Relaxed structures: AlP

In AlP, every P atom was replaced by As or Sb. Each began in the structure of AlP, and the atoms and the lattice relaxed within its symmetry.

AlP (F-43m), relaxed in PBEsol+D3(BJ) (GPAW):
{"group": "F-43m", "cell": {"a": 5.434}, "sites": [["Al", "4a", 0, 0, 0], ["P", "4d", 0.25, 0.25, 0.75]]}

AlAs (F-43m), relaxed in PBEsol+D3(BJ) (GPAW):
{"group": "F-43m", "cell": {"a": 5.634}, "sites": [["Al", "4a", 0, 0, 0], ["As", "4d", 0.25, 0.25, 0.75]]}

AlSb (F-43m), relaxed in PBEsol+D3(BJ) (GPAW):
{"group": "F-43m", "cell": {"a": 6.093}, "sites": [["Al", "4a", 0, 0, 0], ["Sb", "4d", 0.25, 0.25, 0.75]]}

AlAs (F-43m), held on the lattice of AlP, relaxed in PBEsol (VASP):
{"group": "F-43m", "cell": {"a": 5.471}, "sites": [["Al", "4a", 0, 0, 0], ["As", "4d", 0.25, 0.25, 0.75]]}

AlAs (F-43m), held on the lattice of AlP, relaxed in PBEsol+D3(BJ) (GPAW):
{"group": "F-43m", "cell": {"a": 5.434}, "sites": [["Al", "4a", 0, 0, 0], ["As", "4d", 0.25, 0.25, 0.75]]}

AlAs (F-43m), held on the lattice of AlP, relaxed in r2SCAN (GPAW):
{"group": "F-43m", "cell": {"a": 5.482}, "sites": [["Al", "4a", 0, 0, 0], ["As", "4d", 0.25, 0.25, 0.75]]}
